Relaxed structures: MgZnBi

In a sheet of MgZnBi, one Bi atom in 8 was replaced by Sb or Pb. All runs used one cell of 24 atoms, in which the atoms and the in-plane lattice relaxed.

A sheet of MgZnBi, relaxed in PBEsol+SOC (our DFT code):
24
Lattice="4.9018 8.1669 0 -9.5236 0.1616 0 0 0 17.756" pbc="T T F"
Bi -6.037 0.846 6.572
Bi -1.275 0.765 6.572
Bi 1.176 4.849 6.572
Bi -3.586 4.93 6.572
Zn 1.129 2.1 7.656
Zn -3.633 2.18 7.656
Zn 3.58 6.183 7.656
Zn -1.182 6.264 7.656
Mg -1.228 3.515 8.094
Mg -5.99 3.595 8.094
Mg 1.222 7.598 8.094
Mg -3.539 7.679 8.094
Mg -6.037 0.846 9.662
Mg -1.275 0.765 9.662
Mg 1.176 4.849 9.662
Mg -3.586 4.93 9.662
Zn 1.129 2.1 10.1
Zn -3.633 2.18 10.1
Zn 3.58 6.183 10.1
Zn -1.182 6.264 10.1
Bi -1.228 3.515 11.184
Bi -5.99 3.595 11.184
Bi 1.222 7.598 11.184
Bi -3.539 7.679 11.184

A sheet of MgZnBi, relaxed in vdW-DF2 (VASP):
24
Lattice="5.2304 8.7145 0 -10.1622 0.1724 0 0 0 17.756" pbc="T T F"
Bi -1.361 0.817 6.632
Bi -6.442 0.903 6.632
Bi 1.255 5.174 6.632
Bi -3.826 5.26 6.632
Zn 1.205 2.24 7.617
Zn -3.876 2.326 7.617
Zn 3.82 6.598 7.617
Zn -1.261 6.684 7.617
Mg -6.392 3.836 7.973
Mg -1.311 3.75 7.973
Mg 1.304 8.107 7.973
Mg -3.777 8.194 7.973
Mg -1.361 0.817 9.783
Mg -6.442 0.903 9.783
Mg 1.255 5.174 9.783
Mg -3.826 5.26 9.783
Zn 1.205 2.24 10.139
Zn -3.876 2.326 10.139
Zn 3.82 6.598 10.139
Zn -1.261 6.684 10.139
Bi -6.392 3.836 11.124
Bi -1.311 3.75 11.124
Bi 1.304 8.107 11.124
Bi -3.777 8.194 11.124

A sheet of MgZnBi, relaxed in r2SCAN+SOC (our DFT code):
24
Lattice="4.8906 8.1484 0 -9.502 0.1612 0 0 0 17.756" pbc="T T F"
Bi -6.023 0.844 6.536
Bi -1.272 0.764 6.536
Bi 1.173 4.838 6.536
Bi -3.578 4.918 6.536
Zn 1.127 2.095 7.659
Zn -3.624 2.175 7.659
Zn -1.179 6.25 7.659
Zn 3.572 6.169 7.659
Mg -1.226 3.507 8.101
Mg -5.977 3.587 8.101
Mg 1.22 7.581 8.101
Mg -3.531 7.661 8.101
Mg -6.023 0.844 9.655
Mg -1.272 0.764 9.655
Mg 1.173 4.838 9.655
Mg -3.578 4.918 9.655
Zn 1.127 2.095 10.097
Zn -3.624 2.175 10.097
Zn -1.179 6.25 10.097
Zn 3.572 6.169 10.097
Bi -1.226 3.507 11.22
Bi -5.977 3.587 11.22
Bi 1.22 7.581 11.22
Bi -3.531 7.661 11.22

A sheet of MgZnBi, relaxed in HSE06 (VASP):
24
Lattice="4.9493 8.2461 0 -9.6159 0.1631 0 0 0 17.756" pbc="T T F"
Bi -1.287 0.773 6.592
Bi -6.095 0.854 6.592
Bi 1.187 4.896 6.592
Bi -3.621 4.977 6.592
Zn 1.14 2.12 7.639
Zn -3.668 2.201 7.639
Zn 3.615 6.243 7.639
Zn -1.193 6.324 7.639
Mg -1.24 3.549 8.091
Mg -6.048 3.63 8.091
Mg 1.234 7.672 8.091
Mg -3.574 7.753 8.091
Mg -1.287 0.773 9.665
Mg -6.095 0.854 9.665
Mg 1.187 4.896 9.665
Mg -3.621 4.977 9.665
Zn 1.14 2.12 10.117
Zn -3.668 2.201 10.117
Zn 3.615 6.243 10.117
Zn -1.193 6.324 10.117
Bi -1.24 3.549 11.164
Bi -6.048 3.63 11.164
Bi 1.234 7.672 11.164
Bi -3.574 7.753 11.164

A sheet of MgZnBi, relaxed in LDA (SIESTA):
24
Lattice="4.7444 7.9048 0 -9.218 0.1564 0 0 0 17.756" pbc="T T F"
Bi -1.234 0.741 6.5
Bi -5.843 0.819 6.5
Bi 1.138 4.693 6.5
Bi -3.471 4.771 6.5
Zn 1.093 2.032 7.667
Zn -3.516 2.11 7.667
Zn 3.465 5.985 7.667
Zn -1.144 6.063 7.667
Mg -1.189 3.402 8.154
Mg -5.798 3.48 8.154
Mg -3.426 7.432 8.154
Mg 1.183 7.354 8.154
Mg -1.234 0.741 9.602
Mg -5.843 0.819 9.602
Mg 1.138 4.693 9.602
Mg -3.471 4.771 9.602
Zn 1.093 2.032 10.089
Zn -3.516 2.11 10.089
Zn 3.465 5.985 10.089
Zn -1.144 6.063 10.089
Bi -1.189 3.402 11.256
Bi -5.798 3.48 11.256
Bi -3.426 7.432 11.256
Bi 1.183 7.354 11.256

Sb substituting for Bi in a sheet of MgZnBi, 1 in 8, relaxed in r2SCAN (our DFT code):
24
Lattice="4.8792 8.1293 0 -9.4798 0.1608 0 0 0 17.756" pbc="T T F"
Bi -1.269 0.755 6.546
Bi 1.177 4.83 6.546
Bi -3.576 4.91 6.546
Bi -6.009 0.842 6.575
Zn 1.127 2.088 7.675
Zn -3.619 2.168 7.675
Zn -1.176 6.239 7.675
Zn 3.564 6.154 7.662
Mg -1.223 3.498 8.045
Mg -5.963 3.58 8.114
Mg -3.525 7.643 8.114
Mg 1.218 7.562 8.114
Mg -6.009 0.842 9.683
Mg -1.269 0.776 9.657
Mg 1.158 4.82 9.657
Mg -3.558 4.9 9.657
Zn 1.123 2.09 10.117
Zn -3.615 2.171 10.117
Zn -1.176 6.234 10.117
Zn 3.564 6.154 10.097
Sb -1.223 3.498 11.024
Bi -5.963 3.585 11.219
Bi -3.529 7.64 11.219
Bi 1.223 7.56 11.219

Sb substituting for Bi in a sheet of MgZnBi, 1 in 8, relaxed in PBEsol (VASP):
24
Lattice="4.8709 8.1155 0 -9.4636 0.1606 0 0 0 17.756" pbc="T T F"
Bi -5.999 0.841 6.599
Bi -1.267 0.758 6.569
Bi 1.171 4.819 6.569
Bi -3.566 4.9 6.569
Zn 1.126 2.084 7.673
Zn -3.614 2.164 7.673
Zn 3.557 6.144 7.652
Zn -1.174 6.229 7.673
Mg -1.221 3.492 8.053
Mg -5.952 3.577 8.109
Mg 1.218 7.548 8.109
Mg -3.52 7.628 8.109
Mg -5.999 0.841 9.681
Mg -1.267 0.774 9.657
Mg 1.156 4.812 9.657
Mg -3.552 4.891 9.657
Zn 1.116 2.09 10.126
Zn -3.604 2.17 10.126
Zn 3.557 6.144 10.095
Zn -1.174 6.217 10.126
Sb -1.221 3.492 11.019
Bi -5.952 3.579 11.191
Bi 1.22 7.547 11.191
Bi -3.523 7.627 11.191

Sb substituting for Bi in a sheet of MgZnBi, 1 in 8, relaxed in PBEsol+SOC (our DFT code):
24
Lattice="4.895 8.1556 0 -9.5105 0.1614 0 0 0 17.756" pbc="T T F"
Bi -6.029 0.845 6.587
Bi -1.273 0.759 6.567
Bi 1.179 4.845 6.567
Bi -3.586 4.926 6.567
Zn 1.135 2.092 7.671
Zn -3.635 2.173 7.671
Zn 3.575 6.174 7.668
Zn -1.18 6.264 7.671
Mg -1.227 3.51 8.037
Mg -5.982 3.592 8.111
Mg 1.222 7.586 8.111
Mg -3.536 7.667 8.111
Mg -6.029 0.845 9.688
Mg -1.273 0.776 9.662
Mg 1.164 4.836 9.662
Mg -3.571 4.917 9.662
Zn 1.122 2.1 10.121
Zn -3.622 2.18 10.121
Zn -1.18 6.249 10.121
Zn 3.575 6.174 10.111
Sb -1.227 3.51 10.987
Bi -5.982 3.599 11.2
Bi 1.228 7.583 11.2
Bi -3.542 7.664 11.2

Sb substituting for Bi in a sheet of MgZnBi, 1 in 8, relaxed in vdW-DF2 (VASP):
24
Lattice="5.2197 8.6966 0 -10.1413 0.1721 0 0 0 17.756" pbc="T T F"
Bi -1.358 0.808 6.617
Bi -6.428 0.901 6.637
Bi 1.258 5.167 6.617
Bi -3.825 5.253 6.617
Zn 1.202 2.236 7.635
Zn -3.867 2.322 7.635
Zn 3.812 6.584 7.633
Zn -1.258 6.669 7.635
Mg -1.308 3.742 7.933
Mg -6.379 3.836 7.987
Mg 1.308 8.087 7.987
Mg -3.775 8.173 7.987
Mg -1.357 0.845 9.788
Mg -6.428 0.901 9.803
Mg 1.226 5.149 9.788
Mg -3.793 5.234 9.788
Zn 1.211 2.231 10.16
Zn -3.877 2.317 10.16
Zn 3.812 6.584 10.152
Zn -1.258 6.68 10.16
Sb -1.308 3.742 10.941
Bi -6.379 3.837 11.137
Bi 1.309 8.087 11.137
Bi -3.776 8.173 11.137

Sb substituting for Bi in a sheet of MgZnBi, 1 in 8, relaxed in r2SCAN+SOC (our DFT code):
24
Lattice="4.8857 8.1402 0 -9.4925 0.1611 0 0 0 17.756" pbc="T T F"
Bi -1.271 0.758 6.536
Bi 1.176 4.835 6.536
Bi -3.579 4.916 6.536
Bi -6.017 0.843 6.551
Zn 1.135 2.087 7.67
Zn -3.63 2.168 7.67
Zn 3.568 6.163 7.671
Zn -1.178 6.254 7.67
Mg -1.224 3.503 8.04
Mg -5.971 3.585 8.12
Mg 1.22 7.572 8.12
Mg -3.529 7.653 8.12
Mg -6.017 0.843 9.681
Mg -1.271 0.774 9.659
Mg 1.162 4.828 9.659
Mg -3.565 4.908 9.659
Zn 1.123 2.094 10.113
Zn -3.619 2.174 10.113
Zn -1.178 6.241 10.113
Zn 3.568 6.163 10.108
Sb -1.224 3.503 11.018
Bi -5.971 3.59 11.237
Bi 1.224 7.57 11.237
Bi -3.534 7.65 11.237

Sb substituting for Bi in a sheet of MgZnBi, 1 in 8, relaxed in HSE06 (VASP):
24
Lattice="4.9434 8.2362 0 -9.6045 0.163 0 0 0 17.756" pbc="T T F"
Bi -1.286 0.77 6.581
Bi -6.088 0.853 6.608
Bi 1.187 4.891 6.581
Bi -3.618 4.972 6.581
Zn 3.61 6.235 7.623
Zn 1.145 2.113 7.67
Zn -3.67 2.195 7.67
Zn -1.192 6.325 7.67
Mg -1.239 3.544 8.035
Mg -6.041 3.634 8.103
Mg -3.576 7.74 8.103
Mg 1.24 7.658 8.103
Mg -1.286 0.793 9.662
Mg -6.088 0.853 9.688
Mg 1.167 4.88 9.662
Mg -3.598 4.961 9.662
Zn 3.61 6.235 10.1
Zn 1.138 2.118 10.155
Zn -3.662 2.199 10.155
Zn -1.192 6.316 10.155
Sb -1.239 3.544 10.984
Bi -6.041 3.637 11.173
Bi -3.579 7.739 11.173
Bi 1.242 7.657 11.173

Sb substituting for Bi in a sheet of MgZnBi, 1 in 8, relaxed in LDA (SIESTA):
24
Lattice="4.7403 7.898 0 -9.21 0.1563 0 0 0 17.756" pbc="T T F"
Bi -1.233 0.741 6.497
Bi -5.838 0.818 6.521
Bi 1.137 4.689 6.497
Bi -3.468 4.767 6.497
Zn 1.096 2.028 7.679
Zn -3.517 2.106 7.679
Zn 3.462 5.979 7.678
Zn -1.143 6.062 7.679
Mg -1.188 3.399 8.114
Mg -5.793 3.477 8.163
Mg 1.183 7.348 8.163
Mg -3.423 7.426 8.163
Mg -1.233 0.749 9.602
Mg -5.838 0.818 9.617
Mg 1.13 4.685 9.602
Mg -3.461 4.763 9.602
Zn 1.088 2.033 10.105
Zn -3.509 2.111 10.105
Zn 3.462 5.979 10.096
Zn -1.143 6.053 10.105
Sb -1.188 3.399 11.095
Bi -5.793 3.475 11.269
Bi 1.181 7.349 11.269
Bi -3.421 7.427 11.269

Pb substituting for Bi in a sheet of MgZnBi, 1 in 8, relaxed in r2SCAN (our DFT code):
24
Lattice="4.8425 8.0681 0 -9.4085 0.1596 0 0 0 17.756" pbc="T T F"
Bi -5.964 0.836 6.503
Bi -1.259 0.772 6.518
Bi 1.147 4.782 6.518
Bi -3.529 4.862 6.518
Zn 3.537 6.108 7.569
Zn 1.119 2.072 7.66
Zn -3.592 2.152 7.66
Zn -1.167 6.192 7.66
Mg -5.918 3.565 8.085
Mg 1.219 7.499 8.085
Mg -3.508 7.579 8.085
Mg -1.214 3.472 8.208
Mg -5.964 0.836 9.611
Mg -1.259 0.781 9.658
Mg 1.14 4.778 9.658
Mg -3.521 4.857 9.658
Zn 3.537 6.108 10.035
Zn 1.066 2.104 10.147
Zn -3.538 2.182 10.147
Zn -1.168 6.13 10.147
Bi -5.918 3.549 11.189
Bi 1.206 7.507 11.189
Bi -3.494 7.587 11.189
Pb -1.214 3.472 11.375

Pb substituting for Bi in a sheet of MgZnBi, 1 in 8, relaxed in PBEsol (VASP):
24
Lattice="4.8291 8.0458 0 -9.3824 0.1592 0 0 0 17.756" pbc="T T F"
Bi -5.947 0.834 6.533
Bi -1.256 0.78 6.53
Bi -3.511 4.843 6.53
Bi 1.136 4.764 6.53
Zn 3.527 6.091 7.526
Zn -3.584 2.145 7.667
Zn 1.117 2.065 7.667
Zn -1.164 6.176 7.667
Mg -5.901 3.564 8.085
Mg 1.223 7.474 8.085
Mg -3.506 7.554 8.085
Mg -1.21 3.462 8.205
Mg -5.947 0.834 9.617
Mg -1.256 0.786 9.653
Mg -3.505 4.84 9.653
Mg 1.13 4.761 9.653
Zn 3.527 6.091 10.004
Zn 1.066 2.096 10.17
Zn -3.532 2.174 10.17
Zn -1.165 6.117 10.17
Bi -5.901 3.545 11.169
Bi 1.207 7.484 11.169
Bi -3.49 7.563 11.169
Pb -1.21 3.462 11.365

Pb substituting for Bi in a sheet of MgZnBi, 1 in 8, relaxed in PBEsol+SOC (our DFT code):
24
Lattice="4.8496 8.0801 0 -9.4224 0.1599 0 0 0 17.756" pbc="T T F"
Bi -5.973 0.837 6.507
Bi -1.261 0.776 6.522
Bi 1.146 4.788 6.522
Bi -3.531 4.867 6.522
Zn 3.542 6.117 7.558
Zn 1.126 2.072 7.681
Zn -3.603 2.152 7.681
Zn -1.169 6.208 7.681
Mg -5.926 3.573 8.079
Mg 1.223 7.509 8.079
Mg -3.516 7.589 8.079
Mg -1.215 3.477 8.177
Mg -5.973 0.837 9.605
Mg -1.261 0.786 9.654
Mg 1.138 4.783 9.654
Mg -3.523 4.862 9.654
Zn 3.542 6.117 10.021
Zn 1.074 2.103 10.163
Zn -3.55 2.181 10.163
Zn -1.17 6.147 10.163
Bi -5.927 3.557 11.19
Bi 1.209 7.517 11.19
Bi -3.502 7.597 11.19
Pb -1.215 3.477 11.337

Pb substituting for Bi in a sheet of MgZnBi, 1 in 8, relaxed in vdW-DF2 (VASP):
24
Lattice="5.1779 8.6269 0 -10.0601 0.1707 0 0 0 17.756" pbc="T T F"
Bi -1.347 0.829 6.592
Bi -6.377 0.894 6.561
Bi 1.224 5.112 6.592
Bi -3.77 5.197 6.592
Zn 3.782 6.531 7.482
Zn 1.213 2.205 7.642
Zn -3.858 2.291 7.642
Zn -1.248 6.641 7.642
Mg -6.328 3.806 7.938
Mg 1.298 8.022 7.938
Mg -3.746 8.107 7.938
Mg -1.298 3.712 8.156
Mg -6.377 0.894 9.729
Mg -1.347 0.793 9.754
Mg 1.255 5.129 9.754
Mg -3.801 5.215 9.754
Zn 3.782 6.531 10.022
Zn 1.051 2.303 10.21
Zn -3.693 2.383 10.21
Zn -1.251 6.451 10.21
Bi -6.328 3.77 11.078
Bi 1.267 8.04 11.078
Bi -3.714 8.125 11.078
Pb -1.298 3.712 11.483

Pb substituting for Bi in a sheet of MgZnBi, 1 in 8, relaxed in r2SCAN+SOC (our DFT code):
24
Lattice="4.8322 8.0511 0 -9.3885 0.1593 0 0 0 17.756" pbc="T T F"
Bi -5.951 0.834 6.446
Bi -1.257 0.768 6.49
Bi 1.147 4.773 6.49
Bi -3.524 4.853 6.49
Zn 3.529 6.095 7.593
Zn -3.592 2.143 7.657
Zn 1.124 2.063 7.657
Zn -1.165 6.187 7.657
Mg -5.905 3.553 8.089
Mg 1.212 7.486 8.089
Mg -3.497 7.566 8.089
Mg -1.211 3.465 8.201
Mg -5.951 0.834 9.588
Mg -1.257 0.774 9.661
Mg -3.518 4.849 9.661
Mg 1.142 4.77 9.661
Zn 1.07 2.096 10.135
Zn -3.537 2.174 10.135
Zn -1.166 6.124 10.135
Zn 3.529 6.095 10.053
Bi -5.905 3.539 11.24
Bi 1.201 7.493 11.24
Bi -3.485 7.572 11.24
Pb -1.211 3.465 11.375

Pb substituting for Bi in a sheet of MgZnBi, 1 in 8, relaxed in HSE06 (VASP):
24
Lattice="4.9053 8.1729 0 -9.5306 0.1617 0 0 0 17.756" pbc="T T F"
Bi -1.276 0.784 6.543
Bi 1.161 4.844 6.543
Bi -3.573 4.924 6.543
Bi -6.041 0.847 6.56
Zn 3.583 6.187 7.502
Zn 1.127 2.103 7.666
Zn -3.632 2.184 7.666
Zn -1.183 6.265 7.666
Mg -5.994 3.619 8.067
Mg 1.241 7.593 8.067
Mg -3.56 7.674 8.067
Mg -1.229 3.517 8.193
Mg -6.041 0.847 9.635
Mg -1.275 0.804 9.654
Mg 1.143 4.834 9.654
Mg -3.556 4.913 9.654
Zn 3.583 6.187 10.019
Zn 1.076 2.133 10.196
Zn -3.58 2.212 10.196
Zn -1.184 6.205 10.196
Bi -5.994 3.604 11.14
Bi 1.228 7.601 11.14
Bi -3.547 7.682 11.14
Pb -1.229 3.517 11.363

Pb substituting for Bi in a sheet of MgZnBi, 1 in 8, relaxed in LDA (SIESTA):
24
Lattice="4.7289 7.879 0 -9.1878 0.1559 0 0 0 17.756" pbc="T T F"
Bi -5.824 0.816 6.478
Bi -1.23 0.76 6.49
Bi -3.441 4.745 6.49
Bi 1.116 4.667 6.49
Zn 3.454 5.965 7.586
Zn 1.096 2.022 7.664
Zn -3.511 2.1 7.664
Zn -1.14 6.05 7.664
Mg -5.779 3.486 8.14
Mg 1.194 7.321 8.14
Mg -3.43 7.4 8.14
Mg -1.185 3.391 8.249
Mg -5.824 0.816 9.573
Mg -1.23 0.762 9.619
Mg -3.44 4.744 9.619
Mg 1.114 4.666 9.619
Zn 3.454 5.965 10.031
Zn 1.049 2.05 10.125
Zn -3.464 2.126 10.125
Zn -1.141 5.996 10.125
Bi -5.779 3.467 11.222
Bi 1.178 7.331 11.222
Bi -3.413 7.409 11.222
Pb -1.185 3.391 11.369
